Computed properties of SrSi2 (I4/mmm)

This crystal was modelled from BaC2 (I4/mmm) by replacing Ba by Sr, then replacing C by Si.

The geometry is from PBE (GPAW, 500 eV cutoff) under symmetry constraints. Values from the machine-learned potential MACE-MPA-0 follow a separate relaxation.

Computing times, on virtual CPUs of a shared server
Method | k-points | One run
PBE (GPAW) | 11×11×11 | 79 s on 2 CPUs
r2SCAN (VASP) | 11×11×11 | not given
MACE-MPA-0 | n/a | under 1 s on 1 CPU
One run is the wall time to compute the 3-atom cell from scratch, at fixed geometry with those k-points, plus any analysis of its bands, orbitals and charges, which differs between methods.

A machine-learned potential finds that this structure, once disturbed, distorts and gains at least 433 meV per atom. The density of states is a broadened average over interpolated bands, and can be 20% or more from the value at the Fermi level itself. The Fermi velocity is from interpolated bands, which at times puts it 10 to 20% too low.

data_SrSi2
_symmetry_space_group_name_H-M 'I4/mmm'
_symmetry_Int_Tables_number 139
_cell_length_a 4.505
_cell_length_b 4.505
_cell_length_c 8.465
_cell_angle_alpha 90
_cell_angle_beta 90
_cell_angle_gamma 90
loop_
_atom_site_label
_atom_site_fract_x
_atom_site_fract_y
_atom_site_fract_z
Si1 0 0 0.3703
Sr1 0 0 0

Property | PBE | MACE-MPA-0
Formation energy (eV/atom) | 0.097 | 0.075
Volume per atom (Å³) | 28.64 | 28.13
Density of states at E_F (states/eV per atom) | 0.43 | n/a
Highest phonon at Γ (cm⁻¹) | 477 | 492
Mean Fermi velocity (10⁵ m/s) | 5.1 | n/a

It has no band gap in PBE, and the states at the Fermi level are mainly Si p. Local-orbital optB88-vdW in the program SIESTA disagrees on the formation energy, giving −0.063 eV/atom.

A sample of this composition has been made, with a cell that fits I41/amd (quoted by Nentwich et al., 2020).

At 0 K, PBE finds almost no stiffness against one strain. In PBE it is unstable against its elements.